Zr4CdGa (I422)

Zr4CdGa was built from Zr4ZnGa (I422) by replacing Zn by Cd.

Method
r2SCAN: meta-GGA DFT (our DFT code), gave the structure
HSE06: hybrid DFT (our DFT code), relaxed for itself
PBEsol: plane-wave DFT (our DFT code), relaxed for itself
HSEsol+SOC: hybrid DFT (our DFT code), relaxed for itself

Computing times, on virtual CPUs of a shared AMD EPYC server
Method | k-points | One run
r2SCAN (our DFT code) | 9×9×9 | 75 s on 1 CPU
PBEsol (our DFT code) | 9×9×9 | 46 s on 1 CPU
OFR2 (VASP) | 9×9×9 | not given
r2SCAN+SOC (our DFT code) | 9×9×9 | 82 s on 2 CPUs
HSE06 (our DFT code) | 7×7×7 | 54 s on 6 CPUs
HSEsol+SOC (our DFT code) | 7×7×7 | 2.9 min on 16 CPUs
One run is the wall time to compute the 6-atom cell from scratch, at fixed geometry with those k-points, plus any analysis of its bands, orbitals and charges, which differs between methods.

HSE06 tends to make a metal's bands too wide and its moments too large, so a GGA is often nearer to measurement. HSEsol+SOC tends to make a metal's bands too wide and its moments too large, so a GGA is often nearer to measurement. HSEsol is HSE06's screened hybrid on PBEsol in place of PBE. The density of states is a broadened average over interpolated bands, and can be 20% or more from the value at the Fermi level itself.

Structure
{"space_group": "I422 (No. 97)", "abc_angstrom": [6.942, 6.942, 5.333], "angles": [90, 90, 90], "sites": [["Cd", "2a", 0, 0, 0], ["Ga", "2b", 0, 0, 0.5], ["Zr", "8j", 0.3503, 0.1497, 0.25]]}

Properties
Formation energy (eV/atom): r2SCAN gives −0.231, HSE06 gives −0.202, PBEsol gives −0.219
Volume per atom (Å³): r2SCAN gives 21.42, HSE06 gives 21.45, PBEsol gives 20.69, HSEsol+SOC gives 20.85
Bulk modulus (GPa): HSE06 gives 104, PBEsol gives 109
Density of states at E_F (states/eV per atom): r2SCAN gives 1.05, HSE06 gives 0.65, PBEsol gives 1.00, HSEsol+SOC gives 0.59
Shear modulus (GPa): HSE06 gives 46, PBEsol gives 40
Debye temperature from elasticity (K): HSE06 gives 305, PBEsol gives 284
Highest phonon at Γ (cm⁻¹): r2SCAN gives 245, HSE06 gives 267, PBEsol gives 261, HSEsol+SOC gives 277

It has no band gap in r2SCAN, and the states at the Fermi level are mainly Zr d. It has none in HSE06 or HSEsol+SOC either.

Stability
At 0 K, r2SCAN finds no imaginary vibration at the zone centre.